Relaxed structures from a DFT study of Co on Ba's site in BaTiO3 (P4mm)

They can include metastable forms and reference structures, such as a clean host or a free molecule. Learned potentials proposed many of the starting structures, and made any amorphous part.

A periodic cell (Ba11CoO36Ti12, charge +1, atomic moments summing to 1.9 μB), relaxed in r2SCAN:
60
Lattice="-3.972 -7.944 -4.1134 3.972 -7.944 4.1134 -7.944 3.972 4.1134" pbc="T T T"
Ti -5.875 -6.015 -2.193
O -1.95 -11.949 -1.987
O -3.962 -9.962 -1.983
O -5.98 -7.93 -1.979
O -1.949 -7.944 -1.987
O -7.975 -5.922 -1.986
O -3.957 -5.92 -1.988
O -1.942 -3.931 -2
Ba -0.024 -11.945 -0.016
Ba -3.974 -7.952 -0.05
Ba -7.972 -3.983 -0.017
Ba -3.982 -3.985 -0.022
Ba -0.022 -3.958 -0.018
O -2.036 -13.853 0.135
O -1.991 -9.925 0.143
O -9.89 -6.009 0.135
O -5.97 -5.977 0.129
O -1.982 -5.971 0.113
O -5.966 -1.971 0.115
O -2.023 -2.022 0.104
O -5.98 -9.954 0.197
Ti -2.028 -5.98 1.938
Ti -9.999 -5.893 1.922
Ti -9.956 -2.051 1.921
Ti -5.988 -1.996 1.943
Ti -1.955 -1.945 1.889
Ti -1.992 -9.954 1.969
Ti -5.9 -9.863 2.017
Ti -6.025 -5.951 1.952
Ti 1.911 -5.883 1.998
O -1.969 -11.88 2.133
O -3.998 -9.962 2.129
O 0.031 -9.887 2.109
O -5.999 -7.971 2.136
O -1.99 -7.939 2.13
O -7.923 -5.961 2.126
O -3.962 -5.979 2.091
O 0.034 -6.004 2.119
O -5.964 -3.971 2.082
O -1.965 -3.98 2.099
O -7.923 -1.989 2.119
O -3.975 -1.966 2.091
O -5.997 0.029 2.124
O -6.145 -11.916 2.287
O -7.94 -10.119 2.285
O 2.175 -7.941 2.278
Ba -3.969 -3.959 3.883
Ba -3.959 -7.919 4.106
Ba 0.03 -7.949 4.104
Ba -7.949 -3.972 4.095
Ba -0.013 -3.962 4.097
Ba -3.971 -0.031 4.097
O -5.905 -9.88 4.244
O -5.93 -5.928 4.268
O -2.002 -5.923 4.287
O -5.931 -2.014 4.276
Ti -6.017 -6.031 6.106
Ti -1.902 -6.021 6.12
O -3.971 -5.769 6.385
Co -3.977 -3.974 6.828

A periodic cell (Ba11CoO36Ti12, charge +1, atomic moments summing to 3.8 μB), relaxed in r2SCAN:
60
Lattice="-3.972 -7.944 -4.1134 3.972 -7.944 4.1134 -7.944 3.972 4.1134" pbc="T T T"
Ti -5.875 -6.02 -2.194
O -1.958 -11.943 -1.992
O -3.959 -9.959 -1.981
O -5.976 -7.93 -1.976
O -1.95 -7.943 -1.985
O -7.971 -5.93 -1.989
O -3.958 -5.922 -1.989
O -1.952 -3.936 -2.007
Ba -0.028 -11.943 -0.026
Ba -3.97 -7.945 -0.046
Ba -7.966 -3.987 -0.021
Ba -3.982 -3.987 -0.015
Ba -0.029 -3.958 -0.02
O -2.021 -13.865 0.128
O -1.992 -9.925 0.14
O -9.903 -5.995 0.126
O -5.965 -5.975 0.133
O -1.983 -5.968 0.116
O -5.963 -1.974 0.12
O -2.012 -2.013 0.102
O -5.972 -9.944 0.183
Ti -2.035 -5.978 1.944
Ti -10.005 -5.892 1.919
Ti -9.957 -2.054 1.921
Ti -1.962 -1.952 1.895
Ti -1.992 -9.956 1.967
Ti -5.897 -9.86 2.005
Ti -6.026 -5.945 1.958
Ti 1.907 -5.878 1.988
Ti -5.984 -2 1.952
O -1.969 -11.883 2.127
O -3.996 -9.956 2.128
O 0.027 -9.896 2.107
O -5.99 -7.969 2.134
O -1.987 -7.939 2.13
O -7.922 -5.959 2.121
O -3.958 -5.974 2.101
O 0.035 -5.994 2.119
O -5.958 -3.969 2.092
O -1.968 -3.974 2.105
O -7.925 -1.987 2.114
O -3.97 -1.969 2.096
O -5.992 0.028 2.124
O -6.123 -11.916 2.262
O -7.937 -10.096 2.259
O 2.151 -7.94 2.256
Ba -3.968 -3.959 3.925
Ba 0.032 -7.953 4.102
Ba -3.958 -7.921 4.106
Ba -7.947 -3.972 4.098
Ba -0.016 -3.965 4.102
Ba -3.974 -0.026 4.099
O -5.917 -9.892 4.24
O -5.936 -5.936 4.26
O -1.996 -5.932 4.276
O -5.937 -2.006 4.265
Ti -6.023 -6.037 6.097
Ti -1.896 -6.023 6.11
O -3.974 -5.795 6.36
Co -3.983 -3.979 6.956

A periodic cell (Ba11CoO36Ti12, charge +3), relaxed in r2SCAN:
60
Lattice="-3.972 -7.944 -4.1134 3.972 -7.944 4.1134 -7.944 3.972 4.1134" pbc="T T T"
Ti -5.832 -6.059 -2.195
O -5.961 -7.944 -1.988
O -8.01 -5.945 -1.958
O -3.932 -5.935 -1.985
O -3.903 -10.017 -1.939
O -1.896 -7.979 -1.922
Ti -2.001 -9.9 -1.748
Ba -3.977 -7.942 -0.024
Ba -8.005 -4.029 -0.009
Ba -3.938 -4.014 -0.003
O -2.013 -13.85 0.134
O -1.944 -9.97 0.056
O -5.956 -5.988 0.123
O -1.934 -5.975 0.097
O -1.971 -2.066 0.107
O -5.951 -1.99 0.053
O -5.973 -9.951 0.179
O -11.234 -4.65 0.174
Ti -6.007 -5.955 1.934
Ti -2.015 -5.997 1.926
Ti -9.939 -2.084 1.938
Ti -1.93 -1.983 1.893
Ti -5.879 -9.878 1.995
O -7.972 -5.978 2.022
Ti -5.967 -2.03 1.969
O -1.95 -11.866 2.134
O -3.967 -9.984 2.106
O 0.059 -9.907 2.106
O -9.838 -7.959 2.05
O -6.01 -8.001 2.123
O -1.969 -7.987 2.08
O -3.951 -6.009 2.074
O 0.115 -6.039 2.094
O -5.952 -3.989 2.065
O -1.93 -4.015 2.106
O -7.857 -2.01 2.112
O -3.948 -1.987 2.067
O -9.841 0.011 2.102
O -5.979 0.034 2.147
Ti -1.973 -9.978 2.159
O -7.869 -10.238 2.326
Ba -3.953 -3.983 3.918
Ba -7.913 -8.031 4.134
Ba -3.978 -7.961 4.079
Ba 0.114 -7.988 4.081
O -1.93 -6.017 4.123
Ba -7.892 -3.96 4.138
Ba 0.003 -3.997 4.12
Ba -7.931 0.011 4.112
Ba -3.939 -0.046 4.067
O -5.942 -5.954 4.248
O -5.857 -9.933 4.257
O -5.861 -2.042 4.271
Ti -1.891 -6.059 5.903
Ti -5.997 -6.072 6.089
Ti -5.985 -1.932 6.112
O -3.895 -5.816 6.272
O -2.13 -4.058 6.269
O -5.637 -4.02 6.412
Co -3.868 -4.076 6.974

A periodic cell (Ba11CoO36Ti12, charge +3, atomic moments summing to 2 μB), relaxed in r2SCAN:
60
Lattice="-3.972 -7.944 -4.1134 3.972 -7.944 4.1134 -7.944 3.972 4.1134" pbc="T T T"
Ti -5.879 -5.984 -2.213
O -1.954 -11.935 -1.985
O -3.975 -9.962 -2.007
O -1.965 -7.953 -2.005
O -5.983 -7.949 -2.009
O -7.959 -5.935 -1.985
O -3.97 -5.939 -2.012
O -1.947 -3.945 -2.002
Ba -3.989 -7.949 -0.062
Ba -0.015 -11.923 -0.005
Ba -7.946 -3.984 -0.005
Ba -4.002 -3.999 -0.032
O -2.047 -13.841 0.115
O -2.001 -9.924 0.142
O -9.876 -6.019 0.117
O -5.968 -5.982 0.129
O -1.985 -5.977 0.102
O -5.965 -1.967 0.111
O -2.029 -2.027 0.068
O -5.994 -9.962 0.244
Ti -1.949 -1.952 1.845
Ti -2.037 -6.005 1.914
Ti -9.979 -5.894 1.898
Ti -6.023 -5.944 1.938
Ti -9.955 -2.065 1.9
Ti -6.009 -2.01 1.923
Ti -1.992 -9.952 1.959
Ti 1.892 -10.037 2.007
Ti -5.865 -9.829 2.049
Ti 1.874 -5.851 2.022
O -1.973 -11.897 2.118
O -3.99 -9.964 2.132
O 0.022 -9.883 2.105
O -5.993 -7.955 2.148
O -1.994 -7.936 2.119
O -7.923 -5.953 2.124
O -3.954 -5.968 2.09
O 0.013 -5.99 2.118
O -5.943 -3.962 2.087
O -1.966 -3.962 2.078
O -7.927 -1.995 2.117
O -3.954 -1.956 2.083
O -5.988 0.011 2.133
O -6.179 -11.917 2.337
O -7.944 -10.151 2.334
O 2.213 -7.937 2.32
Ba -3.949 -3.957 3.892
Ba -3.954 -7.91 4.107
Ba 0.01 -7.943 4.1
Ba -7.946 -3.981 4.082
Ba -0.039 -3.953 4.104
Ba -7.958 0.002 4.097
Ba -3.951 -0.032 4.113
O -5.897 -9.877 4.231
O -5.908 -5.906 4.3
O -2.017 -5.912 4.332
O -5.916 -2.025 4.315
Ti -1.868 -6.055 6.146
O -3.971 -5.732 6.43
Co -3.976 -3.973 6.776

A periodic cell (Ba11CoO36Ti12, charge -1), relaxed in r2SCAN:
60
Lattice="-3.972 -7.944 -4.1134 3.972 -7.944 4.1134 -7.944 3.972 4.1134" pbc="T T T"
Ti -5.947 -6.008 -2.177
O -1.969 -11.943 -1.977
O -3.961 -9.967 -1.962
O -5.974 -7.943 -1.96
O -1.945 -7.95 -1.963
O -7.931 -5.957 -1.98
O -3.957 -5.919 -1.961
O -1.959 -3.948 -1.989
Ba -0.024 -11.937 0.008
Ba -3.996 -7.965 -0.024
Ba -7.971 -3.981 0.004
Ba -3.988 -3.974 -0.019
Ba -0.016 -3.959 -0.008
O -2.043 -13.85 0.14
O -1.989 -9.925 0.143
O -9.887 -6.012 0.136
O -5.972 -5.979 0.132
O -1.976 -5.975 0.111
O -5.966 -1.966 0.114
O -2.017 -2.021 0.107
O -5.985 -9.961 0.194
Ti -2.005 -5.98 1.945
Ti -10.005 -5.902 1.935
Ti -10 -2.034 1.936
Ti -1.959 -1.933 1.897
Ti -6.003 -9.953 2.047
Ti -2.029 -9.947 1.985
Ti -6.028 -5.989 1.971
Ti -6.007 -1.965 1.959
O -1.969 -11.891 2.141
O -3.96 -9.927 2.132
O 0.036 -9.891 2.122
O -5.978 -7.945 2.138
O -1.976 -7.932 2.134
O -7.93 -5.965 2.131
O -3.95 -5.985 2.082
O 0.03 -5.998 2.121
O -5.976 -3.969 2.079
O -1.953 -3.985 2.092
O -7.918 -1.986 2.121
O -3.954 -1.96 2.08
O -5.97 0.006 2.127
O 2.117 -7.944 2.226
O -5.958 -11.918 2.26
O -7.945 -9.998 2.254
Ba -3.985 -3.96 3.85
Ba -3.98 -7.92 4.109
Ba 0.02 -7.933 4.108
Ba -7.94 -3.975 4.107
Ba -0.026 -3.968 4.109
Ba -3.984 -0.035 4.107
O -5.911 -9.882 4.246
O -5.934 -5.935 4.256
O -2.002 -5.924 4.279
O -5.935 -2.004 4.268
Ti -5.979 -5.966 6.133
Ti -1.997 -5.944 6.144
Ti -5.984 -1.962 6.138
O -3.957 -5.884 6.343
Co -3.898 -3.968 6.56

A periodic cell (Ba11CoO36Ti12, charge -1, atomic moments summing to 2 μB), relaxed in r2SCAN:
60
Lattice="-3.972 -7.944 -4.1134 3.972 -7.944 4.1134 -7.944 3.972 4.1134" pbc="T T T"
Ti -5.943 -6.01 -2.184
O -2.003 -11.915 -1.986
O -3.967 -9.955 -1.962
O -5.979 -7.942 -1.965
O -1.947 -7.946 -1.963
O -7.934 -5.96 -1.986
O -3.964 -5.931 -1.969
O -1.989 -3.97 -2
Ba -0.029 -11.926 -0.007
Ba -3.994 -7.954 -0.025
Ba -7.973 -3.986 -0.015
Ba -3.989 -3.98 -0.021
Ba -0.022 -3.965 -0.021
O -2.025 -13.863 0.123
O -1.991 -9.923 0.142
O -9.905 -5.993 0.118
O -5.961 -5.969 0.136
O -1.979 -5.97 0.121
O -5.954 -1.98 0.117
O -2.005 -2.015 0.1
O -5.977 -9.937 0.183
Ti -10.012 -5.908 1.928
Ti -10.005 -2.037 1.929
Ti -1.965 -1.94 1.903
Ti -5.996 -9.927 2.032
Ti -2.022 -9.946 1.985
Ti -6.016 -5.976 1.975
Ti -2.007 -5.968 1.959
Ti -5.997 -1.98 1.964
O -1.971 -11.899 2.127
O -3.958 -9.923 2.136
O 0.033 -9.911 2.12
O -5.944 -7.933 2.145
O -1.975 -7.933 2.133
O -7.929 -5.961 2.122
O -3.945 -5.963 2.104
O 0.028 -5.979 2.125
O -5.953 -3.967 2.107
O -1.961 -3.975 2.105
O -7.919 -1.989 2.11
O -3.948 -1.984 2.095
O -5.939 -0.004 2.129
O -5.973 -11.917 2.183
O -7.947 -9.897 2.188
O 2.086 -7.942 2.161
Ba -3.974 -3.963 3.946
Ba -3.971 -7.931 4.115
Ba 0.027 -7.944 4.093
Ba -7.937 -3.975 4.114
Ba -0.036 -3.967 4.12
Ba -3.977 -0.019 4.11
O -5.931 -9.901 4.229
O -5.941 -5.95 4.247
O -1.994 -5.946 4.268
O -5.942 -1.988 4.255
Ti -5.97 -5.981 6.114
Ti -1.991 -5.972 6.126
Ti -5.977 -1.955 6.118
O -3.961 -5.981 6.283
Co -3.914 -3.966 6.901

A periodic cell (Ba11CoO36Ti12, atomic moments summing to 1 μB), relaxed in r2SCAN:
60
Lattice="-3.972 -7.944 -4.1134 3.972 -7.944 4.1134 -7.944 3.972 4.1134" pbc="T T T"
Ti -5.891 -6.022 -2.184
O -1.955 -11.948 -1.978
O -3.964 -9.962 -1.973
O -5.978 -7.939 -1.97
O -1.947 -7.947 -1.971
O -7.962 -5.941 -1.983
O -3.962 -5.92 -1.974
O -1.952 -3.935 -1.986
Ba -0.011 -11.94 -0.003
Ba -3.986 -7.953 -0.035
Ba -7.956 -3.981 -0.003
Ba -4 -3.978 -0.012
O -2.028 -13.856 0.139
O -1.993 -9.925 0.143
O -9.889 -6.006 0.133
O -5.968 -5.981 0.133
O -1.981 -5.967 0.115
O -5.966 -1.963 0.118
O -2.019 -2.02 0.106
O -5.969 -9.948 0.191
Ti -2.021 -5.978 1.945
Ti -10.005 -5.904 1.922
Ti -9.969 -2.046 1.925
Ti -1.956 -1.947 1.894
Ti -1.992 -9.96 1.976
Ti -5.923 -9.912 2.02
Ti -6.026 -5.966 1.96
Ti 1.926 -5.923 2
Ti -5.991 -1.987 1.951
O -1.978 -11.89 2.133
O -3.982 -9.943 2.13
O 0.018 -9.9 2.119
O -5.989 -7.962 2.14
O -1.985 -7.934 2.125
O -7.926 -5.965 2.129
O -3.958 -5.979 2.096
O 0.019 -5.986 2.116
O -5.96 -3.969 2.099
O -1.965 -3.976 2.095
O -7.927 -1.983 2.125
O -3.97 -1.96 2.095
O -5.991 0.02 2.13
O -7.94 -10.061 2.223
O -6.025 -11.914 2.269
O 2.066 -7.942 2.253
Ba -3.958 -3.961 3.9
Ba -3.966 -7.919 4.107
Ba 0.019 -7.937 4.106
Ba -7.939 -3.98 4.099
Ba -0.021 -3.971 4.097
Ba -7.948 0.026 4.101
Ba -3.978 -0.025 4.099
O -5.91 -9.881 4.246
O -5.935 -5.929 4.258
O -1.995 -5.93 4.281
O -5.938 -2.01 4.265
Ti -6 -5.991 6.108
Ti -1.923 -5.982 6.121
O -3.969 -5.824 6.322
Co -3.972 -3.974 6.758

A periodic cell (Ba11CoO36Ti12, atomic moments summing to 2.9 μB), relaxed in r2SCAN:
60
Lattice="-3.972 -7.944 -4.1134 3.972 -7.944 4.1134 -7.944 3.972 4.1134" pbc="T T T"
Ti -5.898 -6.02 -2.185
O -1.968 -11.935 -1.993
O -3.96 -9.956 -1.967
O -5.974 -7.932 -1.962
O -1.952 -7.943 -1.969
O -7.964 -5.944 -1.991
O -3.965 -5.925 -1.976
O -1.964 -3.946 -2.007
Ba -3.971 -7.946 -0.029
Ba -7.974 -3.987 -0.028
Ba -3.976 -3.981 -0.017
Ba -0.027 -3.953 -0.024
O -2.007 -13.879 0.128
O -1.989 -9.927 0.14
O -9.919 -5.978 0.124
O -5.96 -5.969 0.134
O -1.981 -5.962 0.121
O -5.958 -1.979 0.121
O -1.998 -2 0.107
O -5.963 -9.934 0.165
Ti -10.006 -5.901 1.926
Ti -9.973 -2.045 1.93
Ti -1.965 -1.954 1.908
Ti -1.995 -9.957 1.973
Ti -5.94 -9.903 1.997
Ti -6.018 -5.958 1.967
Ti -2.022 -5.973 1.954
Ti -5.986 -1.991 1.96
O -1.973 -11.892 2.127
O -3.985 -9.943 2.128
O 0.022 -9.909 2.111
O -5.974 -7.959 2.134
O -1.982 -7.935 2.13
O -7.924 -5.955 2.118
O -3.954 -5.966 2.106
O 0.032 -5.979 2.12
O -5.954 -3.966 2.102
O -1.971 -3.967 2.111
O -7.928 -1.989 2.109
O -3.961 -1.974 2.099
O -5.979 0.019 2.125
O -6.055 -11.915 2.204
O -7.935 -10.036 2.202
O 2.093 -7.94 2.198
Ba -3.973 -3.962 3.974
Ba -7.969 -7.973 4.085
Ba 0.035 -7.95 4.097
Ba -3.964 -7.929 4.105
Ba -7.947 -3.971 4.106
Ba -0.011 -3.973 4.107
Ba -3.981 -0.015 4.104
O -5.937 -9.909 4.24
O -5.947 -5.947 4.244
O -5.947 -1.993 4.247
O -1.987 -5.943 4.256
Ti -5.988 -5.998 6.093
Ti -1.937 -5.99 6.099
Ti -6.003 -1.943 6.094
O -3.969 -5.855 6.303
Co -3.974 -3.979 7.072

A periodic cell (Ba11CoO36Ti12, charge +2, atomic moments summing to 2.9 μB), relaxed in r2SCAN:
60
Lattice="-3.972 -7.944 -4.1134 3.972 -7.944 4.1134 -7.944 3.972 4.1134" pbc="T T T"
Ti -5.86 -6.024 -2.209
O -1.947 -11.947 -1.984
O -3.963 -9.963 -1.993
O -5.98 -7.935 -1.996
O -1.946 -7.946 -2.002
O -7.969 -5.92 -1.986
O -3.954 -5.917 -2.004
O -1.936 -3.934 -1.999
Ba -3.982 -7.948 -0.069
Ba -0.022 -11.925 -0.006
Ba -7.945 -3.984 -0.004
Ba -4.001 -3.99 -0.016
Ba -0.019 -3.965 -0.006
O -2.038 -13.85 0.117
O -1.998 -9.92 0.138
O -9.883 -6.015 0.117
O -5.968 -5.982 0.124
O -1.985 -5.976 0.101
O -5.967 -1.965 0.11
O -2.029 -2.024 0.078
O -5.993 -9.961 0.231
Ti -2.05 -5.989 1.922
Ti -10.01 -5.887 1.904
Ti -6.033 -5.942 1.939
Ti -9.954 -2.066 1.906
Ti -5.99 -2.012 1.929
Ti -1.959 -1.952 1.863
Ti -1.992 -9.958 1.961
Ti 1.895 -10.035 2.009
Ti -5.866 -9.828 2.041
Ti 1.877 -5.853 2.02
O -1.967 -11.879 2.12
O -3.997 -9.964 2.129
O 0.029 -9.881 2.107
O -6.003 -7.966 2.144
O -1.992 -7.938 2.125
O -7.921 -5.962 2.125
O -3.965 -5.984 2.087
O 0.027 -6.006 2.119
O -5.962 -3.972 2.08
O -1.962 -3.981 2.082
O -7.921 -1.985 2.122
O -3.972 -1.957 2.083
O -5.999 0.025 2.129
O -6.179 -11.914 2.332
O -7.941 -10.152 2.329
O 2.214 -7.939 2.32
Ba -3.954 -3.956 3.867
Ba -3.953 -7.913 4.106
Ba 0.012 -7.946 4.108
Ba -7.946 -3.976 4.082
Ba -0.033 -3.959 4.095
Ba -3.959 -0.032 4.098
O -5.896 -9.875 4.23
O -5.91 -5.91 4.298
O -2.02 -5.912 4.323
O -5.917 -2.027 4.307
Ti -1.869 -6.051 6.144
O -3.973 -5.732 6.428
Co -3.976 -3.973 6.758

A periodic cell (Ba11CoO36Ti12, charge -1, atomic moments summing to 1.9 μB), relaxed in r2SCAN:
60
Lattice="-3.972 -7.944 -4.1134 3.972 -7.944 4.1134 -7.944 3.972 4.1134" pbc="T T T"
Ti -5.911 -6.03 -2.214
O -3.93 -9.943 -1.993
O -5.945 -7.928 -1.988
O -1.936 -7.942 -2.003
O -7.907 -5.96 -2.03
O -3.939 -5.938 -2.011
O -1.959 -3.975 -2.03
Ba -7.947 -3.993 -0.059
Ba -3.973 -7.961 -0.034
Ba -3.972 -3.988 -0.027
O -1.964 -13.915 0.077
O -5.936 -9.934 0.089
O -1.958 -9.926 0.103
O -9.937 -5.955 0.064
O -5.928 -5.959 0.105
O -1.968 -5.965 0.104
O -5.932 -1.996 0.092
O -1.9 -1.935 0.102
Ti -2.019 -9.971 1.947
Ti -1.998 -5.983 1.948
Ti -9.993 -5.933 1.889
Ti -9.992 -2.072 1.874
Ti -5.987 -2.001 1.945
Ti -6.022 -9.99 1.974
Ti -5.991 -5.988 1.952
Ti -1.97 -1.98 1.979
O -5.927 -11.911 2.065
O -1.949 -11.91 2.081
O -7.902 -9.915 2.053
O -3.927 -9.936 2.091
O 0.044 -9.928 2.097
O -9.903 -7.929 2.084
O -5.929 -7.94 2.097
O -1.948 -7.931 2.097
O -7.914 -5.952 2.066
O -3.923 -5.958 2.093
O 0.045 -5.956 2.082
O -5.925 -3.965 2.099
O -1.95 -3.954 2.078
O -7.909 -1.993 2.069
O -3.916 -1.99 2.068
O -5.923 -0.01 2.089
Ba -7.951 -7.976 4.048
Ba -3.954 -7.954 4.063
Ba 0.015 -7.951 4.073
Ba -7.938 -3.982 4.071
Ba -3.961 -3.981 4.061
Ba 0.009 -3.978 4.07
Ba -7.935 -0.02 4.068
Ba -3.967 -0.007 4.075
O -5.931 -9.928 4.173
O -5.94 -5.96 4.182
O -1.948 -5.961 4.204
O -5.938 -1.986 4.199
Ti -5.998 -6.028 6.048
Ti -1.966 -5.956 6.067
Ti -5.963 -1.991 6.066
O -3.902 -5.96 6.179
O -5.905 -3.931 6.205
Co -4.522 -4.588 7.535

A periodic cell (Ba25CoO78Ti26, charge +1, atomic moments summing to 1.9 μB), relaxed in r2SCAN:
130
Lattice="11.9159 3.972 0 0 11.9159 -4.1134 3.972 0 12.3402" pbc="T T T"
Ti 1.918 10.006 -2.194
Ti 9.918 9.996 -2.152
Ti 9.966 13.975 -2.2
Ti 5.924 9.932 -2.146
O 0.025 5.937 -1.997
O 1.997 7.909 -1.996
O 5.984 7.911 -1.996
O 4.008 9.918 -1.995
O 7.987 9.899 -2.003
O 2.022 11.911 -1.98
O 5.981 11.901 -2.002
O 9.951 11.885 -2
O 7.955 13.901 -1.997
O 11.924 13.867 -1.98
Ba 3.994 3.977 0.005
Ba 7.978 3.969 -0.002
Ba 3.972 7.943 -0.022
Ba 7.951 7.947 -0.016
Ba 11.925 7.912 -0.008
Ba 3.984 11.915 -0.04
Ba 7.964 11.921 -0.032
Ba 11.916 11.907 -0.011
O 2.041 2.024 0.122
O 5.97 1.981 0.113
O 1.995 5.948 0.11
O 5.974 5.957 0.115
O 9.898 5.997 0.122
O 1.982 9.929 0.114
O 5.98 9.923 0.108
O 9.943 9.92 0.116
O 9.943 13.912 0.137
Ti 1.952 1.944 1.914
Ti 9.997 5.914 1.911
Ti 1.981 9.896 1.938
Ti 5.983 9.905 1.941
Ti 5.966 1.984 1.957
Ti 2.007 5.921 1.953
Ti 6.001 5.947 1.957
Ti 9.951 9.896 1.956
Ti 9.94 13.885 1.963
O 3.993 1.978 2.115
O 1.99 3.99 2.114
O 5.966 3.978 2.11
O 9.912 3.974 2.133
O 3.969 5.972 2.114
O 7.936 5.96 2.118
O 11.925 5.99 2.132
O 1.988 7.968 2.116
O 5.967 7.959 2.116
O 9.939 7.961 2.118
O 3.982 9.933 2.09
O 7.946 9.936 2.117
O 11.918 9.941 2.114
O 5.978 11.933 2.092
O 9.93 11.938 2.122
O 11.925 13.917 2.125
Ba 3.981 11.917 3.895
Ba 3.974 3.958 4.07
Ba 7.957 3.974 4.09
Ba 11.917 3.976 4.079
Ba 3.982 7.94 4.071
Ba 7.972 7.933 4.08
Ba 11.923 7.946 4.089
Ba 7.962 11.912 4.076
Ba 11.925 11.908 4.076
O 1.982 1.995 4.239
O 5.976 1.997 4.227
O 5.958 5.966 4.244
O 9.937 9.943 4.25
O 9.94 5.964 4.256
O 13.911 9.941 4.251
O 5.94 9.961 4.267
O 9.937 13.906 4.255
O 13.936 13.937 4.278
Ti 5.978 1.969 6.056
Ti 5.971 5.912 6.08
Ti 9.939 5.947 6.083
Ti 13.896 5.935 6.061
Ti 6.043 9.859 6.101
Ti 9.992 9.929 6.088
Ti 13.944 9.88 6.087
Ti 13.848 13.831 6.107
Ti 9.938 13.9 6.089
O 3.983 2.01 6.209
O 7.943 2.007 6.238
O 5.964 3.993 6.234
O 9.937 3.997 6.245
O 13.898 3.993 6.21
O 3.974 5.967 6.238
O 7.936 5.986 6.235
O 11.926 5.983 6.241
O 5.919 7.983 6.232
O 9.925 7.976 6.241
O 13.906 7.969 6.237
O 7.916 9.986 6.23
O 11.92 9.956 6.234
O 9.952 11.935 6.243
O 13.952 11.96 6.234
O 11.95 13.945 6.229
O 3.977 10.109 6.376
O 5.783 11.904 6.387
Co 3.983 11.908 6.799
Ba 3.979 3.973 8.203
Ba 7.951 3.981 8.201
Ba 11.918 3.976 8.194
Ba 7.956 7.94 8.22
Ba 11.915 7.949 8.213
Ba 3.977 7.981 8.222
Ba 7.926 11.911 8.229
Ba 11.911 11.908 8.235
O 9.937 9.923 8.347
O 13.92 9.929 8.341
O 13.866 13.86 8.348
O 5.942 1.954 8.386
O 13.941 5.926 8.382
O 5.962 5.955 8.35
O 9.94 5.951 8.361
O 6.006 9.884 8.357
Ti 6.028 2.054 10.221
Ti 5.92 6.028 10.195
Ti 9.882 5.954 10.201
Ti 13.84 6.024 10.218
O 7.932 1.934 10.344
O 5.928 3.91 10.343
O 7.964 5.929 10.342
O 11.964 5.896 10.341
O 13.965 7.886 10.339
O 9.927 3.948 10.354
O 3.99 1.79 10.491
O 14.099 3.965 10.501

A periodic cell (Ba25CoO78Ti26, charge -1, atomic moments summing to 2 μB), relaxed in r2SCAN:
130
Lattice="11.9159 3.972 0 0 11.9159 -4.1134 3.972 0 12.3402" pbc="T T T"
Ti 5.919 9.922 -2.155
Ti 1.914 9.978 -2.199
Ti 9.915 9.969 -2.156
Ti 9.956 13.954 -2.204
O 1.972 7.937 -2.015
O 5.954 7.938 -2.006
O 3.972 9.929 -2.013
O 7.949 9.921 -2.012
O 11.908 9.926 -2.007
O 2.004 11.917 -1.979
O 5.957 11.916 -2.012
O 9.928 11.909 -2.017
O 7.939 13.904 -2.02
O 11.906 13.875 -1.982
Ba 3.962 3.972 -0.01
Ba 7.961 3.971 -0.021
Ba 7.936 7.947 -0.022
Ba 11.906 7.919 -0.022
Ba 3.951 7.951 -0.028
Ba 3.96 11.917 -0.037
Ba 7.945 11.928 -0.038
Ba 11.9 11.915 -0.019
O 1.99 1.997 0.106
O 5.95 1.986 0.097
O 1.974 5.959 0.101
O 5.949 5.96 0.099
O 9.91 5.972 0.104
O 1.97 9.929 0.112
O 5.954 9.931 0.098
O 9.924 9.931 0.103
O 9.925 13.905 0.12
Ti 1.927 1.931 1.914
Ti 9.969 5.908 1.911
Ti 1.965 9.921 1.946
Ti 5.954 9.927 1.944
Ti 5.944 1.98 1.951
Ti 1.98 5.934 1.952
Ti 5.97 5.953 1.95
Ti 9.925 9.91 1.952
Ti 9.917 13.902 1.955
O 3.974 1.98 2.095
O 1.976 3.982 2.099
O 5.95 3.978 2.099
O 9.9 3.976 2.131
O 3.965 5.961 2.1
O 7.933 5.956 2.097
O 11.909 5.983 2.131
O 1.977 7.946 2.108
O 5.955 7.946 2.102
O 9.927 7.951 2.102
O 3.971 9.925 2.094
O 7.936 9.926 2.104
O 11.909 9.932 2.105
O 5.956 11.911 2.094
O 9.918 11.913 2.112
O 11.911 13.897 2.116
Ba 3.964 11.913 3.981
Ba 3.952 3.96 4.065
Ba 7.938 3.97 4.081
Ba 11.902 3.971 4.076
Ba 3.963 7.94 4.071
Ba 7.952 7.93 4.072
Ba 11.906 7.943 4.082
Ba 7.939 11.912 4.074
Ba 11.906 11.907 4.074
O 1.97 1.985 4.225
O 5.953 1.988 4.214
O 5.947 5.96 4.221
O 9.925 5.955 4.236
O 5.943 9.939 4.236
O 9.921 9.931 4.23
O 13.895 9.932 4.226
O 9.922 13.902 4.242
O 13.905 13.912 4.243
Ti 5.949 1.991 6.057
Ti 5.943 5.944 6.067
Ti 9.916 5.961 6.071
Ti 13.879 5.958 6.057
Ti 5.986 9.897 6.082
Ti 9.94 9.933 6.078
Ti 13.899 9.911 6.072
Ti 9.919 13.894 6.085
Ti 13.866 13.869 6.088
O 3.97 1.986 6.21
O 7.933 1.984 6.226
O 5.948 3.97 6.218
O 9.922 3.968 6.235
O 13.892 3.967 6.215
O 3.966 5.956 6.225
O 7.927 5.965 6.226
O 11.911 5.959 6.231
O 9.917 7.949 6.228
O 13.893 7.945 6.224
O 5.925 7.964 6.219
O 11.913 9.944 6.222
O 7.915 9.958 6.221
O 9.927 11.927 6.229
O 13.917 11.939 6.223
O 11.925 13.927 6.219
O 3.967 10.037 6.296
O 5.856 11.918 6.292
Co 3.968 11.919 7.06
Ba 3.961 3.973 8.193
Ba 7.936 3.974 8.19
Ba 11.908 3.969 8.19
Ba 7.936 7.941 8.2
Ba 11.901 7.949 8.197
Ba 3.962 7.976 8.195
Ba 7.906 11.914 8.204
Ba 11.899 11.913 8.21
O 5.944 5.957 8.342
O 5.962 9.916 8.336
O 9.92 9.929 8.335
O 13.897 9.929 8.336
O 13.88 13.888 8.329
O 5.939 1.977 8.357
O 13.907 5.948 8.358
O 9.923 5.954 8.353
Ti 5.976 2.02 10.203
Ti 9.897 5.943 10.196
Ti 5.932 5.995 10.186
Ti 13.86 5.991 10.203
O 7.914 1.967 10.335
O 5.925 3.95 10.333
O 9.911 3.974 10.343
O 11.93 5.933 10.333
O 7.931 5.951 10.334
O 13.919 7.921 10.332
O 3.966 1.887 10.411
O 13.994 3.975 10.412
